PdNi5 (P-62m)

This crystal was modelled from MnNi5 (P-62m) by replacing Mn by Pd.

How was it computed?
PBEsol: plane-wave DFT (our DFT code), gave the structure
PET-OMat-S: machine-learned potential, relaxed for itself
HLE17: meta-GGA DFT (VASP), at the PBEsol geometry
r2SCAN: meta-GGA DFT (our DFT code), relaxed for itself

Computing times, on virtual CPUs of a shared AMD EPYC server
Method | k-points | One run
PBEsol (our DFT code) | 9×9×9 | 75 s on 1 CPU
HLE17 (VASP) | 9×9×9 | not given
r2SCAN (our DFT code) | 9×9×9 | 80 s on 1 CPU
PET-OMat-S | n/a | under 1 s on 1 CPU
PBEsol+DMFT (w2dynamics) | 16×16×16 | not given
One run is the wall time to compute the 6-atom cell from scratch, at fixed geometry with those k-points, plus any analysis of its bands, orbitals and charges, which differs between methods. DMFT's k-points and times are for primitive cells, which can have fewer atoms, and one run covers its bands and all the iterations of its loop.

HLE17 is the meta-GGA TPSS with its exchange raised by a quarter and its correlation halved, for band gaps. The density of states is a broadened average over interpolated bands, and can be 20% or more from the value at the Fermi level itself. The spins were started parallel, and another order may lie lower.

Where are the atoms?
{"space_group": "P-62m (No. 189)", "abc_angstrom": [4.355, 4.355, 4.091], "angles": [90, 90, 120], "sites": [["Pd", "1a", 0, 0, 0], ["Ni", "2c", 0.3333, 0.6667, 0], ["Ni", "3g", 0, 0.3479, 0.5]]}

What is known of its stability?
At 0 K, PBEsol finds no imaginary vibration at the zone centre. In PBEsol it is unstable against its elements.

What does the calculation predict?
Formation energy (eV/atom): PBEsol gives 0.062, PET-OMat-S gives 0.051, r2SCAN gives 0.078
Spin moment per atom (μB): PBEsol gives 0.60, HLE17 gives 0.56, r2SCAN gives 0.67
Volume per atom (Å³): PBEsol gives 11.20, PET-OMat-S gives 11.64, r2SCAN gives 11.39
Bulk modulus (GPa): PBEsol gives 220, PET-OMat-S gives 193, r2SCAN gives 201
Density of states at E_F (states/eV per atom): PBEsol gives 1.96, HLE17 gives 1.53, r2SCAN gives 1.36
Shear modulus (GPa): PBEsol gives 75, PET-OMat-S gives 64, r2SCAN gives 72
Debye temperature from elasticity (K): PBEsol gives 411, PET-OMat-S gives 383, r2SCAN gives 405

It has no band gap in PBEsol, and the states at the Fermi level are mainly Ni d. LDA in the program GPAW has no result, as it didn't converge within the allowed steps. Dynamical mean-field theory (PBEsol+DMFT in w2dynamics; U = 8.5 eV and J = 0.93 eV on Ni d; U = 5.1 eV and J = 0.7 eV on Pd d) describes the paramagnet at 600 K. Such results depend on U and J. The paramagnet is a Fermi liquid. It has a mass enhancement of 2.5 and no large unscreened d moment.